Orthorhombic InBPSb from first principles

InBPSb was built from InGaAsSb (Pmmm; itself made from InSb by substitution) by replacing As by P, then replacing Ga by B.

How was it computed?
Structure relaxed by PBEsol in the program VASP. Also run on that structure: the hybrid HSE06 (VASP). Relaxed separately: the machine-learned potential PET-OMAD-S.

Computing times, on virtual CPUs of a shared AMD EPYC server
Method | k-points | One run
PBEsol (VASP) | 8×8×11 | 1.9 min on 1 CPU
mBEEF (VASP) | 8×8×11 | 4.6 min on 1 CPU
HSE06 (VASP) | 8×8×10 | 23 min on 16 CPUs
RPA@r2SCAN (VASP) | n/a | 83 min on 16 CPUs
PET-OMAD-S | n/a | under 1 s on 1 CPU
One run is the wall time to compute the 4-atom cell from scratch, at fixed geometry with those k-points, plus any analysis of its bands, orbitals and charges, which differs between methods. HSE06 (VASP) takes its exact exchange from every second k-point along each axis. The RPA's time for a cell covers about twenty starts of its program, on the primitive cell and several k-meshes, which count as one run.

The cell's proportions changed by 72% as it relaxed. A machine-learned potential finds that this structure, once disturbed, distorts and gains at least 596 meV per atom. In a related crystal, the mean Fermi velocity still moved on a denser k-mesh. The formation energy's elemental references include orthorhombic P. The Fermi velocity is from interpolated bands, which at times puts it 10 to 20% too low. HSE06 tends to make a metal's bands too wide and its moments too large, so a GGA is often nearer to measurement. The density of states is a broadened average over interpolated bands, and can be 20% or more from the value at the Fermi level itself.

Where are the atoms?
The crystal is orthorhombic, Pmmm (No. 47), with a = 3.586 Å, b = 3.644 Å, c = 5.837 Å. Its sites are B 1a (0, 0, 0); P 1g (0, 1/2, 1/2); In 1d (1/2, 0, 1/2); Sb 1f (1/2, 1/2, 0).

What does the calculation predict?
Formation energy (eV/atom): PBEsol gives 0.894, PET-OMAD-S gives 0.889
Volume per atom (Å³): PBEsol gives 19.07, PET-OMAD-S gives 18.90
Density of states at E_F (states/eV per atom): PBEsol gives 0.46, HSE06 gives 0.37
Mean Fermi velocity (10⁵ m/s): PBEsol gives 9.3, HSE06 gives 11.2

It has no band gap in PBEsol, and the states at the Fermi level are mainly P p, B p and Sb p. It has none in HSE06 either. r2SCAN in the program VASP has no result, as its relaxation didn't settle in 14 steps.

What is known of its stability?
At 0 K, PET-OMAD-S finds it unstable against strain. In PBEsol it is unstable against its elements. The RPA's numerical error is about 5 meV per atom in a crystal with a clear gap and 15 in one without, or at times three times that, so it doesn't resolve smaller differences. In RPA@r2SCAN (VASP), at the PBEsol geometry and so with some strain energy, this crystal's formation energy from the elements is 0.892 eV/atom.